Relaxed structures: TaTi5C4Si2

One point defect at a time was put into TaTi5C4Si2: Si vacancy; Ti vacancy (site 3 of 3); Ta vacancy. The perfect cell has 48 atoms. Its lattice was held, and the atoms relaxed.

TaTi5C4Si2 (P-3m1), relaxed in r2SCAN+SOC:
{"group": "P-3m1", "cell": {"a": 3.079, "c": 17.763}, "sites": [["C", "2d", "1/3", "2/3", 0.075], ["C", "2d", "1/3", "2/3", 0.428], ["Si", "2c", 0, 0, 0.2521], ["Ta", "1a", 0, 0, 0], ["Ti", "1b", 0, 0, 0.5], ["Ti", "2d", "1/3", "2/3", 0.6344], ["Ti", "2d", "1/3", "2/3", 0.8617]]}

A neutral Si vacancy in TaTi5C4Si2 (P-3m1), 48-atom cell, relaxed in r2SCAN:
{"group": "P3m1", "cell": {"a": 6.158, "c": 17.764}, "sites": [["C", "1b", "1/3", "2/3", 0.0741], ["C", "1b", "1/3", "2/3", 0.4294], ["C", "1c", "2/3", "1/3", 0.5737], ["C", "1c", "2/3", "1/3", 0.9224], ["C", "3d", 0.1673, 0.3346, 0.5751], ["C", "3d", 0.1678, 0.3355, 0.9225], ["C", "3d", 0.333, 0.1665, 0.4296], ["C", "3d", 0.3331, 0.1665, 0.0737], ["Si", "1a", 0, 0, 0.252], ["Si", "3d", 0.5005, 0.001, 0.2522], ["Si", "3d", 0.5154, 0.0308, 0.7482], ["Ta", "1a", 0, 0, 0.9983], ["Ta", "3d", 0.0017, 0.5008, 0.9987], ["Ti", "1a", 0, 0, 0.5014], ["Ti", "1b", "1/3", "2/3", 0.6389], ["Ti", "1b", "1/3", "2/3", 0.8568], ["Ti", "1c", "2/3", "1/3", 0.1369], ["Ti", "1c", "2/3", "1/3", 0.3671], ["Ti", "3d", 0.0016, 0.5008, 0.501], ["Ti", "3d", 0.1666, 0.3332, 0.3668], ["Ti", "3d", 0.1667, 0.3334, 0.1371], ["Ti", "3d", 0.3321, 0.1661, 0.8612], ["Ti", "3d", 0.3358, 0.1679, 0.6343]]}

A neutral Si vacancy in TaTi5C4Si2 (P-3m1), 48-atom cell, relaxed in PBEsol:
{"group": "P3m1", "cell": {"a": 6.114, "c": 17.67}, "sites": [["C", "1b", "1/3", "2/3", 0.0742], ["C", "1b", "1/3", "2/3", 0.4297], ["C", "1c", "2/3", "1/3", 0.5735], ["C", "1c", "2/3", "1/3", 0.9221], ["C", "3d", 0.1673, 0.3345, 0.5746], ["C", "3d", 0.1676, 0.3352, 0.9223], ["C", "3d", 0.3331, 0.1665, 0.43], ["C", "3d", 0.3331, 0.1666, 0.0738], ["Si", "1a", 0, 0, 0.2522], ["Si", "3d", 0.5004, 0.0008, 0.2524], ["Si", "3d", 0.5133, 0.0266, 0.748], ["Ta", "1a", 0, 0, 0.9982], ["Ta", "3d", 0.0013, 0.5007, 0.9986], ["Ti", "1a", 0, 0, 0.5016], ["Ti", "1b", "1/3", "2/3", 0.6382], ["Ti", "1b", "1/3", "2/3", 0.8573], ["Ti", "1c", "2/3", "1/3", 0.1369], ["Ti", "1c", "2/3", "1/3", 0.3674], ["Ti", "3d", 0.0012, 0.5006, 0.5012], ["Ti", "3d", 0.1666, 0.3332, 0.3672], ["Ti", "3d", 0.1667, 0.3335, 0.137], ["Ti", "3d", 0.3325, 0.1662, 0.861], ["Ti", "3d", 0.3352, 0.1676, 0.6344]]}

A neutral Si vacancy in TaTi5C4Si2 (P-3m1), 48-atom cell, relaxed in r2SCAN+SOC:
{"group": "P3m1", "cell": {"a": 6.159, "c": 17.763}, "sites": [["C", "1b", "1/3", "2/3", 0.0741], ["C", "1b", "1/3", "2/3", 0.4294], ["C", "1c", "2/3", "1/3", 0.5737], ["C", "1c", "2/3", "1/3", 0.9224], ["C", "3d", 0.1673, 0.3346, 0.5751], ["C", "3d", 0.1678, 0.3355, 0.9225], ["C", "3d", 0.333, 0.1665, 0.4296], ["C", "3d", 0.3331, 0.1665, 0.0737], ["Si", "1a", 0, 0, 0.252], ["Si", "3d", 0.5005, 0.0011, 0.2522], ["Si", "3d", 0.5155, 0.031, 0.7482], ["Ta", "1a", 0, 0, 0.9984], ["Ta", "3d", 0.0017, 0.5009, 0.9987], ["Ti", "1a", 0, 0, 0.5014], ["Ti", "1b", "1/3", "2/3", 0.6389], ["Ti", "1b", "1/3", "2/3", 0.8568], ["Ti", "1c", "2/3", "1/3", 0.1369], ["Ti", "1c", "2/3", "1/3", 0.3671], ["Ti", "3d", 0.0016, 0.5008, 0.501], ["Ti", "3d", 0.1666, 0.3332, 0.3668], ["Ti", "3d", 0.1667, 0.3334, 0.137], ["Ti", "3d", 0.3321, 0.1661, 0.8613], ["Ti", "3d", 0.3359, 0.1679, 0.6343]]}

A neutral Ti vacancy (site 3 of 3) in TaTi5C4Si2 (P-3m1), 48-atom cell, relaxed in r2SCAN:
{"group": "P-3m1", "cell": {"a": 6.158, "c": 17.764}, "sites": [["C", "2d", "1/3", "2/3", 0.0746], ["C", "2d", "1/3", "2/3", 0.4306], ["C", "6i", 0.1675, 0.335, 0.9247], ["C", "6i", 0.1728, 0.3456, 0.5759], ["Si", "2c", 0, 0, 0.2523], ["Si", "6i", 0.0215, 0.5108, 0.252], ["Ta", "1a", 0, 0, 0], ["Ta", "3e", 0, 0.5, 0], ["Ti", "2d", "1/3", "2/3", 0.6379], ["Ti", "2d", "1/3", "2/3", 0.8601], ["Ti", "3f", 0, 0.5, 0.5], ["Ti", "6i", 0.1638, 0.3277, 0.3697], ["Ti", "6i", 0.1664, 0.3328, 0.1374]]}

A neutral Ti vacancy (site 3 of 3) in TaTi5C4Si2 (P-3m1), 48-atom cell, relaxed in PBEsol:
{"group": "P-3m1", "cell": {"a": 6.114, "c": 17.67}, "sites": [["C", "2d", "1/3", "2/3", 0.075], ["C", "2d", "1/3", "2/3", 0.4305], ["C", "6i", 0.1673, 0.3346, 0.9246], ["C", "6i", 0.1719, 0.3437, 0.5747], ["Si", "2c", 0, 0, 0.2526], ["Si", "6i", 0.015, 0.5075, 0.2525], ["Ta", "1a", 0, 0, 0], ["Ta", "3e", 0, 0.5, 0], ["Ti", "2d", "1/3", "2/3", 0.6366], ["Ti", "2d", "1/3", "2/3", 0.8606], ["Ti", "3f", 0, 0.5, 0.5], ["Ti", "6i", 0.164, 0.328, 0.3697], ["Ti", "6i", 0.1664, 0.3329, 0.1375]]}

A neutral Ti vacancy (site 3 of 3) in TaTi5C4Si2 (P-3m1), 48-atom cell, relaxed in r2SCAN+SOC:
{"group": "P-3m1", "cell": {"a": 6.159, "c": 17.763}, "sites": [["C", "2d", "1/3", "2/3", 0.0745], ["C", "2d", "1/3", "2/3", 0.4306], ["C", "6i", 0.1675, 0.335, 0.9247], ["C", "6i", 0.1728, 0.3457, 0.5759], ["Si", "2c", 0, 0, 0.2522], ["Si", "6i", 0.0219, 0.5109, 0.252], ["Ta", "1a", 0, 0, 0], ["Ta", "3e", 0, 0.5, 0], ["Ti", "2d", "1/3", "2/3", 0.6379], ["Ti", "2d", "1/3", "2/3", 0.86], ["Ti", "3f", 0, 0.5, 0.5], ["Ti", "6i", 0.1638, 0.3276, 0.3697], ["Ti", "6i", 0.1664, 0.3328, 0.1374]]}

A neutral Ta vacancy in TaTi5C4Si2 (P-3m1), 48-atom cell, relaxed in r2SCAN:
{"group": "P-3m1", "cell": {"a": 6.158, "c": 17.764}, "sites": [["C", "2d", "1/3", "2/3", 0.0731], ["C", "2d", "1/3", "2/3", 0.4283], ["C", "6i", 0.167, 0.334, 0.5722], ["C", "6i", 0.1719, 0.3438, 0.9232], ["Si", "2c", 0, 0, 0.2509], ["Si", "6i", 0.012, 0.506, 0.2514], ["Ta", "3e", 0, 0.5, 0], ["Ti", "1b", 0, 0, 0.5], ["Ti", "2d", "1/3", "2/3", 0.6357], ["Ti", "2d", "1/3", "2/3", 0.8586], ["Ti", "3f", 0, 0.5, 0.5], ["Ti", "6i", 0.1631, 0.3262, 0.1337], ["Ti", "6i", 0.1666, 0.3331, 0.3663]]}

A neutral Ta vacancy in TaTi5C4Si2 (P-3m1), 48-atom cell, relaxed in PBEsol:
{"group": "P-3m1", "cell": {"a": 6.114, "c": 17.67}, "sites": [["C", "2d", "1/3", "2/3", 0.0735], ["C", "2d", "1/3", "2/3", 0.4285], ["C", "6i", 0.167, 0.334, 0.5718], ["C", "6i", 0.1707, 0.3414, 0.9236], ["Si", "2c", 0, 0, 0.2512], ["Si", "6i", 0.0091, 0.5046, 0.2515], ["Ta", "3e", 0, 0.5, 0], ["Ti", "1b", 0, 0, 0.5], ["Ti", "2d", "1/3", "2/3", 0.6351], ["Ti", "2d", "1/3", "2/3", 0.8593], ["Ti", "3f", 0, 0.5, 0.5], ["Ti", "6i", 0.1633, 0.3267, 0.1342], ["Ti", "6i", 0.1666, 0.3331, 0.3664]]}

A neutral Ta vacancy in TaTi5C4Si2 (P-3m1), 48-atom cell, relaxed in r2SCAN+SOC:
{"group": "P-3m1", "cell": {"a": 6.159, "c": 17.763}, "sites": [["C", "2d", "1/3", "2/3", 0.0731], ["C", "2d", "1/3", "2/3", 0.4283], ["C", "6i", 0.167, 0.3341, 0.5722], ["C", "6i", 0.1719, 0.3438, 0.9233], ["Si", "2c", 0, 0, 0.2509], ["Si", "6i", 0.0122, 0.5061, 0.2514], ["Ta", "3e", 0, 0.5, 0], ["Ti", "1b", 0, 0, 0.5], ["Ti", "2d", "1/3", "2/3", 0.6357], ["Ti", "2d", "1/3", "2/3", 0.8587], ["Ti", "3f", 0, 0.5, 0.5], ["Ti", "6i", 0.1631, 0.3262, 0.1337], ["Ti", "6i", 0.1666, 0.3331, 0.3663]]}
